Relaxed structures: ScNbPTe2

Sheets with different numbers of (0001) layers were taken from layered ScNbPTe2, stacked as in the bulk. Each sheet stands free in vacuum, and its atoms and in-plane lattice relaxed.

A sheet of ScNbPTe2 (R3m), 1 layer, relaxed in PBE+D3(BJ) (VASP):
5
Lattice="3.624 0 0 -1.812 3.1385 0 0 0 19.641" pbc="T T F"
Te 0 2.092 6.419
Sc 1.812 1.046 8.448
P 0 0 9.916
Nb 0 2.092 11.277
Te 1.812 1.046 13.186

A sheet of ScNbPTe2 (R3m), 2 layers, relaxed in PBE+D3(BJ) (VASP):
10
Lattice="3.638 0 0 -1.819 3.1506 0 0 0 29.2558" pbc="T T F"
Te 0 2.1 6.385
Sc 1.819 1.05 8.406
P 0 0 9.867
Nb 0 2.1 11.229
Te 1.819 1.05 13.121
Te 0 0 16.137
Sc 0 2.1 18.103
P 1.819 1.05 19.566
Nb 0 0 20.926
Te 0 2.1 22.827

A sheet of ScNbPTe2 (R3m), 3 layers, relaxed in PBE+D3(BJ) (VASP):
15
Lattice="3.6429 0 0 -1.8215 3.1548 0 0 0 38.8706" pbc="T T F"
Te 0 2.103 6.36
Sc 1.821 1.052 8.374
P 0 0 9.835
Nb 0 2.103 11.196
Te 1.821 1.052 13.085
Te 0 0 16.097
Sc 0 2.103 18.059
P 1.821 1.052 19.519
Nb 0 0 20.881
Te 0 2.103 22.769
Te 1.821 1.052 25.788
Sc 0 0 27.748
P 0 2.103 29.211
Nb 1.821 1.052 30.571
Te 0 0 32.468
